Relaxed structures: MgCdS2

Films of MgCdS2 with (11-20) faces were cut to different thicknesses. Each has the bulk's composition, and bare surfaces. The in-plane lattice was held at the bulk's, and all atoms relaxed.

MgCdS2 (P3m1), relaxed in LDA:
{"group": "P3m1", "cell": {"a": 4.029, "c": 6.506}, "sites": [["Cd", "1c", "2/3", "1/3", 0.0026], ["Mg", "1a", 0, 0, 0.4961], ["S", "1a", 0, 0, 0.8692], ["S", "1c", "2/3", "1/3", 0.386]]}

The (11-20) surface of MgCdS2 (P3m1), 4.0 Å film, relaxed in LDA:
8
Lattice="6.5059 0 0 0 6.9785 0 0 0 15.0147" pbc="T T F"
S 0.956 3.417 6.283
S 4.137 5.89 6.409
Mg 3.125 3.884 7.087
Cd 6.394 5.418 7.147
Mg 3.125 0.395 7.928
Cd 6.394 1.928 7.868
S 4.137 2.401 8.606
S 0.956 6.907 8.732

The (11-20) surface of MgCdS2 (P3m1), 6.0 Å film, relaxed in LDA:
12
Lattice="6.5059 0 0 0 6.9785 0 0 0 17.0294" pbc="T T F"
S 0.869 3.332 6.334
S 4.032 5.954 6.44
Mg 3.124 3.815 6.812
Cd 6.345 5.45 6.855
Mg 3.402 0.047 8.515
Cd 0.152 2.349 8.515
S 4.099 2.407 8.515
S 0.939 6.943 8.515
Mg 3.124 3.815 10.217
Cd 6.345 5.45 10.175
S 4.032 5.954 10.59
S 0.869 3.332 10.696

The (11-20) surface of MgCdS2 (P3m1), 8.1 Å film, relaxed in LDA:
16
Lattice="6.5059 0 0 0 6.9785 0 0 0 19.0441" pbc="T T F"
S 0.858 3.37 6.274
S 4.03 5.914 6.433
Mg 3.069 3.829 6.936
Cd 6.325 5.434 6.974
Mg 3.362 0.049 8.428
Cd 0.082 2.316 8.357
S 4.074 2.379 8.564
S 0.918 6.949 8.579
S 0.918 3.46 10.465
S 4.074 5.868 10.48
Mg 3.362 3.539 10.616
Cd 0.082 5.805 10.687
Mg 3.069 0.339 12.108
Cd 6.325 1.945 12.07
S 4.03 2.424 12.611
S 0.858 6.859 12.77
